Magnetic moments of ScMn4Al8 (I4/mmm)

The starting structure is Materials Project mp-31081.

Method
VASP relaxed the atoms and the lattice in PBE, with PBE PAW potentials (Al, Sc_sv, Mn_pv), a 520 eV cutoff, Gaussian smearing of 0.1 eV and 6×3×3 k-points along the computed cell's own vectors. The spins are collinear and spin–orbit coupling is left out, so no moment has an orbital part. An atom's moment is the part within a sphere round it, so the atoms' moments needn't add up to the cell's. In a test, such moments on V to Ni lay typically 0.2 to 0.4 μB from measured ordered moments. In a test, a search of spin orders like the one below ended with antiparallel spins for three in four known antiferromagnets, and with parallel ones for seven in eight ferromagnets.

Computing times, on virtual CPUs of a shared server
Method | k-points | Work | Runs | Total CPU time
PBE (VASP) | 6×3×3 | 1 cell of 26 atoms, relaxed | 10 | 16 h
A total includes any relaxation, mostly from another method's geometry, and further runs for band edges, spin states, other properties or references, whose cells and meshes can differ.

The PBE formation energy is against the pure elements, each relaxed by the same method, and has no fitted corrections. In a test on known compounds, such values lay typically 0.05 eV per atom from measured enthalpies, and over 0.18 in one case of ten. It doesn't show whether the crystal is stable against other compounds.

Structure
The crystal is tetragonal (I4/mmm). Its 26-atom cell in JSON:
{"lattice_angstrom": [[0.0, 0.0, -4.9917], [8.7333, 0.0, 0.0], [0.0, -8.7333, 0.0]], "species": ["Al", "Al", "Al", "Al", "Al", "Al", "Al", "Al", "Al", "Al", "Al", "Al", "Al", "Al", "Al", "Al", "Sc", "Sc", "Mn", "Mn", "Mn", "Mn", "Mn", "Mn", "Mn", "Mn"], "fractional": [[0.0, 0.6646, 0.0], [0.0, 0.0, 0.6646], [0.0, 0.0, 0.3354], [0.0, 0.3354, 0.0], [0.5, 0.2169, 0.0], [0.0, 0.5, 0.7169], [0.5, 0.0, 0.7831], [0.0, 0.2831, 0.5], [0.5, 0.1646, 0.5], [0.5, 0.5, 0.1646], [0.5, 0.5, 0.8354], [0.5, 0.8354, 0.5], [0.0, 0.7169, 0.5], [0.5, 0.0, 0.2169], [0.0, 0.5, 0.2831], [0.5, 0.7831, 0.0], [0.0, 0.0, 0.0], [0.5, 0.5, 0.5], [0.75, 0.25, 0.25], [0.25, 0.25, 0.75], [0.75, 0.25, 0.75], [0.75, 0.75, 0.75], [0.25, 0.75, 0.75], [0.75, 0.75, 0.25], [0.25, 0.75, 0.25], [0.25, 0.25, 0.25]]}

Spin moments in μB, in the same order of atoms:
PBE: 0.00 0.00 0.00 0.00 0.00 0.00 0.00 0.00 0.00 0.00 0.00 0.00 0.00 0.00 0.00 0.00 0.00 0.00 1.61 1.61 −1.61 1.61 −1.61 −1.61 1.61 −1.61

Results
Net spin moment of the 26-atom cell: PBE gives 0.00 μB
Formation energy: PBE gives −0.337 eV/atom
Volume: PBE gives 14.64 Å³ per atom

In PBE the state given has antiparallel spins that cancel, and no gap or one of under 0.1 eV. Its spins started with sizes of 4 μB on Mn. The cell was doubled to hold this order. The crystal was first relaxed from a start with parallel spins, and two other patterns of signs were then tried at that geometry. The lower lay 27 meV per atom of Mn below the first state, so it was relaxed in its turn and is the one given. The first had no atom with a moment of 0.1 μB or more, with a net moment of 0.01 μB for this cell. An order that wasn't tried may lie lower. The relaxation kept the symmetry of the atoms and their starting spins. Any distortions of under 0.02 Å were then averaged out.

Experiment
The measured lattice constant a is 8.7734 Å (Crystallography Open Database entry 1533996, 2004), while PBE gives 8.733 Å. The measured lattice constant c is 5.0629 Å (Crystallography Open Database entry 1533996, 2004), while PBE gives 4.992 Å.